Relaxed structures: BaTe2

One point defect at a time was put into BaTe2: Te vacancy; Ba vacancy. The perfect cell has 24 atoms. Its lattice was held, and the atoms relaxed.

A neutral Te vacancy in BaTe2 (I4/mcm), 24-atom cell, relaxed in PBEsol (VASP):
{"group": "Imm2", "cell": {"a": 9.993, "b": 17.89, "c": 9.993}, "sites": [["Ba", "8e", 0.2428, 0.1234, 0.2366], ["Ba", "8e", 0.2429, 0.1235, 0.7512], ["Te", "2a", 0, 0, 0.994], ["Te", "2b", 0, 0.5, 0.1353], ["Te", "2b", 0, 0.5, 0.8525], ["Te", "4c", 0.1405, 0, 0.494], ["Te", "4c", 0.1511, 0.5, 0.4939], ["Te", "4d", 0, 0.2521, 0.3529], ["Te", "4d", 0, 0.2522, 0.635], ["Te", "8e", 0.1408, 0.2567, 0.9939]]}

A neutral Ba vacancy in BaTe2 (I4/mcm), 24-atom cell, relaxed in PBEsol (VASP):
{"group": "I422", "cell": {"a": 9.993, "c": 17.89}, "sites": [["Ba", "2b", 0, 0, 0.5], ["Ba", "4c", 0, 0.5, 0], ["Ba", "4d", 0, 0.5, 0.25], ["Ba", "4e", 0, 0, 0.2435], ["Te", "16k", 0.1088, 0.2479, 0.1216], ["Te", "16k", 0.1118, 0.2471, 0.6266]]}
